Pt2HgCoO4 (P2/m)

The starting structure is that of PtCoO2 (R-3m), with 1/2 of the Co replaced by Hg in one ordered arrangement.

Method
PBEsol: plane-wave DFT, gave the structure
MACE-MPA-0: machine-learned potential, relaxed for itself
r2SCAN: meta-GGA DFT, at the PBEsol geometry

Computing times, on virtual CPUs of a shared Intel Xeon (Granite Rapids) server
Method | k-points | One run
PBEsol | 7×13×6 | 1.9 min on 1 CPU
r2SCAN | 7×13×6 | 2.7 min on 1 CPU
MACE-MPA-0 | n/a | under 1 s on 1 CPU
One run is the wall time to compute the 8-atom cell from scratch, at fixed geometry with those k-points, plus any analysis of its bands, orbitals and charges, which differs between methods.

A machine-learned potential finds that this structure, once disturbed, distorts and gains at least 5 meV per atom. The density of states is a broadened average over interpolated bands, and can be 20% or more from the value at the Fermi level itself. The properties listed below are for a state with no moment on Co. The k-mesh alone can make changes of about 3% in the density of states, so its trend here is hardly resolved.

Structure
data_Pt2HgCoO4
_symmetry_space_group_name_H-M 'P2/m'
_symmetry_Int_Tables_number 10
_cell_length_a 5.822
_cell_length_b 2.806
_cell_length_c 6.365
_cell_angle_alpha 90
_cell_angle_beta 110.56
_cell_angle_gamma 90
loop_
_atom_site_label
_atom_site_fract_x
_atom_site_fract_y
_atom_site_fract_z
O1 0.0776 0 0.3321
O2 0.6811 0.5 0.3152
Co1 0 0.5 0.5
Pt1 0 0 0
Pt2 0.5 0.5 0
Hg1 0.5 0 0.5

Properties
Property | Method and value
Formation energy (eV/atom) | PBEsol gives −0.429
Volume per atom (Å³) | PBEsol gives 12.17, MACE-MPA-0 gives 12.81
Bulk modulus (GPa) | MACE-MPA-0 gives 124
Density of states at E_F (states/eV per atom) | PBEsol gives 0.60, r2SCAN gives 0.49

It has no band gap in PBEsol, and the states at the Fermi level are mainly Pt d, O p and Co d. With 9×17×8 k-points in place of 7×13×6, PBEsol gives a density of states at E_F of 0.55 states/eV per atom.

Stability
At 0 K, MACE-MPA-0 finds a vibration that is very soft or unstable.